Relaxed structures: WV2

In WV2, a fraction x of the W atoms was replaced by Mn. Every composition used one cell of 12 atoms with 4 of these sites, and the atoms and the lattice relaxed.

WV2 (I41/amd), relaxed in r2SCAN:
{"group": "I4_1/amd", "origin": 2, "cell": {"a": 4.922, "c": 6.963}, "sites": [["V", "8c", 0, 0, 0], ["W", "4b", 0, 0.25, 0.375]]}

WV2 (I41/amd), relaxed in PBEsol:
{"group": "I4_1/amd", "origin": 2, "cell": {"a": 4.893, "c": 6.924}, "sites": [["V", "8c", 0, 0, 0], ["W", "4b", 0, 0.25, 0.375]]}

WV2 (I41/amd), relaxed in HSE06:
{"group": "I4_1/amd", "origin": 2, "cell": {"a": 4.903, "c": 6.931}, "sites": [["V", "8c", 0, 0, 0], ["W", "4b", 0, 0.25, 0.375]]}

MnW3V8 (P-4m2), spin-polarized, relaxed in PBEsol:
{"group": "P-4m2", "cell": {"a": 4.862, "c": 6.897}, "sites": [["Mn", "1b", 0.5, 0.5, 0], ["V", "4j", 0, 0.2503, 0.1212], ["V", "4k", 0.2518, 0.5, 0.3709], ["W", "1d", 0, 0, 0.5], ["W", "2g", 0, 0.5, 0.746]]}

MnWV4 (I-4m2), spin-polarized, relaxed in r2SCAN:
{"group": "I-4m2", "cell": {"a": 4.902, "c": 6.938}, "sites": [["Mn", "2b", 0, 0, 0.5], ["V", "8i", 0, 0.2487, 0.8757], ["W", "2c", 0, 0.5, 0.25]]}

MnWV4 (I-4m2), spin-polarized, relaxed in PBEsol:
{"group": "I-4m2", "cell": {"a": 4.838, "c": 6.846}, "sites": [["Mn", "2b", 0, 0, 0.5], ["V", "8i", 0, 0.249, 0.8754], ["W", "2c", 0, 0.5, 0.25]]}

MnWV4 (I-4m2), spin-polarized, relaxed in HSE06:
{"group": "I-4m2", "cell": {"a": 4.913, "c": 6.951}, "sites": [["Mn", "2b", 0, 0, 0.5], ["V", "8i", 0, 0.2486, 0.8758], ["W", "2c", 0, 0.5, 0.25]]}

Mn3WV8 (P-4m2), spin-polarized, relaxed in PBEsol:
{"group": "P-4m2", "cell": {"a": 4.799, "c": 6.792}, "sites": [["Mn", "1d", 0, 0, 0.5], ["Mn", "2g", 0, 0.5, 0.2506], ["V", "4j", 0, 0.2488, 0.8713], ["V", "4k", 0.2476, 0.5, 0.6221], ["W", "1b", 0.5, 0.5, 0]]}

MnV2 (I41/amd), spin-polarized, relaxed in r2SCAN (doubtful):
{"group": "I4_1/amd", "origin": 2, "cell": {"a": 4.887, "c": 6.916}, "sites": [["Mn", "4b", 0, 0.25, 0.375], ["V", "8c", 0, 0, 0]]}

MnV2 (I41/amd), spin-polarized, relaxed in PBEsol:
{"group": "I4_1/amd", "origin": 2, "cell": {"a": 4.756, "c": 6.728}, "sites": [["Mn", "4b", 0, 0.25, 0.375], ["V", "8c", 0, 0, 0]]}
